InCo3Ga2O9 (Cmcm)

The starting structure is that of InMnO3 (P-3c1), with Mn replaced by Co, and the In on one of its sites replaced by Ga.

Method
VASP relaxed the atoms and the lattice in PBE+U, with PBE PAW potentials (O, Co, Ga_d, In_d), a 520 eV cutoff, Gaussian smearing of 0.05 eV, U = 3.32 eV on Co d and 5×5×2 k-points along the computed cell's own vectors. r2SCAN was run once at that geometry, with no U, from the same starting spins. The spins are collinear and spin–orbit coupling is left out, so no moment has an orbital part. An atom's moment is the part within a sphere round it, so the atoms' moments needn't add up to the cell's. In a test, such moments on V to Ni lay typically 0.2 to 0.4 μB from measured ordered moments. In a test, a search of spin orders like the one below ended with antiparallel spins for three in four known antiferromagnets, and with parallel ones for seven in eight ferromagnets.

Computing times, on virtual CPUs of a shared server
Method | k-points | Work | Runs | Total CPU time
PBE+U (VASP) | 5×5×2 | 1 cell of 30 atoms, relaxed | 28 | 61 h
r2SCAN (VASP) | 5×5×2 | 1 cell of 30 atoms, fixed geometry | 1 | 2.4 h
A total includes any relaxation, mostly from another method's geometry, and further runs for band edges, spin states, other properties or references, whose cells and meshes can differ.

In a metal, r2SCAN tends to overstate moments. The PBE+U formation energy is against the pure elements, each relaxed by the same method but with no U on Co. It includes the fitted corrections of Wang et al. (2021) that the Materials Project uses: −0.687 eV for each O and −1.638 eV for each Co. In a test on known compounds, such values lay typically 0.05 eV per atom from measured enthalpies, and over 0.18 in one case of ten. It doesn't show whether the crystal is stable against other compounds.

Structure
The crystal is orthorhombic (Cmcm). Its 30-atom cell in extended XYZ format, in Å:
30
Lattice="5.5742 -0.018 0 -2.8027 4.8544 0 0 0 12.1603" pbc="T T T"
O -2.794 4.839 9.12
O -0.009 0.016 3.04
O 2.804 1.615 3.04
O 2.801 1.621 9.12
O -0.033 3.221 9.12
O -0.029 3.215 3.04
O 0.811 4.83 11.155
O 0.986 1.695 11.155
O -1.806 3.129 11.145
O 1.786 3.142 5.075
O -0.996 1.726 5.065
O 1.961 0.006 5.075
O 1.961 0.006 1.005
O 1.786 3.142 1.005
O -0.996 1.726 1.015
O 0.986 1.695 7.085
O -1.806 3.129 7.095
O 0.811 4.83 7.085
Co -1.897 3.285 9.12
Co 1.882 3.137 3.04
Co -0.886 4.775 3.04
Co 3.658 0.062 9.12
Co 0.889 1.699 9.12
Co -0.906 1.569 3.04
Ga 2.78 1.605 6.08
Ga 2.78 1.605 0
Ga -0.009 3.231 6.08
Ga -0.009 3.231 0
In 0 0 0
In 0 0 6.08

Spin moments in μB, in the same order of atoms:
PBE+U: 0.02 −0.02 0.23 −0.23 −0.23 0.23 −0.08 −0.08 0.06 0.08 −0.06 0.08 0.08 0.08 −0.06 −0.08 0.06 −0.08 2.81 2.96 2.96 −2.96 −2.96 −2.81 0.00 0.00 0.00 0.00 0.00 0.00
r2SCAN: 0.04 −0.04 0.26 −0.26 −0.26 0.26 −0.07 −0.07 0.06 0.07 −0.06 0.07 0.07 0.07 −0.06 −0.07 0.06 −0.07 2.68 2.82 2.82 −2.82 −2.82 −2.68 0.00 0.00 0.00 0.00 0.00 0.00

Results
Property | Method and value
Net spin moment of the 30-atom cell | PBE+U gives 0.00 μB, r2SCAN gives 0.02 μB
Formation energy | PBE+U gives −1.630 eV/atom
Volume | PBE+U gives 10.95 Å³ per atom

In PBE+U the state given has antiparallel spins that cancel, and no gap or one of under 0.1 eV. Its spins started with sizes of 4 μB on Co. The crystal was first relaxed from a start with parallel spins, and two other patterns of signs were then tried at that geometry. The lower lay 170 meV per atom of Co below the first state, so it was relaxed in its turn and is the one given. The first had parallel spins, with a net moment of 12.00 μB for this cell. An order that wasn't tried may lie lower. The same was done from low starting moments on Co, which ended 17 meV per atom higher, with up to 1.8 μB on Co. The relaxation kept the symmetry of the atoms and their starting spins. Any distortions of under 0.02 Å were then averaged out. The crystal started in the space group P-3c1 and ended in Cmcm. That change may belong to this one state at 0 K, and need not be seen in a sample.